Relaxed structures: Pd3PtCu4

The Pt and Pd atoms of Pd3PtCu4 were arranged in different patterns on the sites that they share. All patterns used one cell of 16 atoms with 8 of these sites, and the atoms and the lattice relaxed.

Pd3PtCu4 (P4/mmm), P4/mmm order with 50% unlike pairs, relaxed in r2SCAN:
{"group": "P4/mmm", "cell": {"a": 4.218, "c": 5.963}, "sites": [["Cu", "4i", 0, 0.5, 0.2498], ["Pd", "1b", 0, 0, 0.5], ["Pd", "1c", 0.5, 0.5, 0], ["Pd", "1d", 0.5, 0.5, 0.5], ["Pt", "1a", 0, 0, 0]]}

Pd3PtCu4 (P4/mmm), P4/mmm order with 50% unlike pairs, relaxed in PBEsol:
{"group": "P4/mmm", "cell": {"a": 4.192, "c": 5.933}, "sites": [["Cu", "4i", 0, 0.5, 0.2501], ["Pd", "1b", 0, 0, 0.5], ["Pd", "1c", 0.5, 0.5, 0], ["Pd", "1d", 0.5, 0.5, 0.5], ["Pt", "1a", 0, 0, 0]]}

Pd3PtCu4 (P4/mmm), P4/mmm order with 50% unlike pairs, relaxed in r2SCAN+SOC:
{"group": "P4/mmm", "cell": {"a": 4.216, "c": 5.96}, "sites": [["Cu", "4i", 0, 0.5, 0.2498], ["Pd", "1b", 0, 0, 0.5], ["Pd", "1c", 0.5, 0.5, 0], ["Pd", "1d", 0.5, 0.5, 0.5], ["Pt", "1a", 0, 0, 0]]}

Pd3PtCu4 (P4/mmm), P4/mmm order with 33% unlike pairs, relaxed in r2SCAN:
{"group": "P4/mmm", "cell": {"a": 5.983, "c": 2.964}, "sites": [["Cu", "4k", 0.25, 0.25, 0.5], ["Pd", "1c", 0.5, 0.5, 0], ["Pd", "2f", 0, 0.5, 0], ["Pt", "1a", 0, 0, 0]]}

Pd3PtCu4 (P4/mmm), P4/mmm order with 33% unlike pairs, relaxed in PBEsol:
{"group": "P4/mmm", "cell": {"a": 5.947, "c": 2.948}, "sites": [["Cu", "4k", 0.2504, 0.2504, 0.5], ["Pd", "1c", 0.5, 0.5, 0], ["Pd", "2f", 0, 0.5, 0], ["Pt", "1a", 0, 0, 0]]}

Pd3PtCu4 (P4/mmm), P4/mmm order with 33% unlike pairs, relaxed in r2SCAN+SOC:
{"group": "P4/mmm", "cell": {"a": 5.977, "c": 2.966}, "sites": [["Cu", "4k", 0.25, 0.25, 0.5], ["Pd", "1c", 0.5, 0.5, 0], ["Pd", "2f", 0, 0.5, 0], ["Pt", "1a", 0, 0, 0]]}
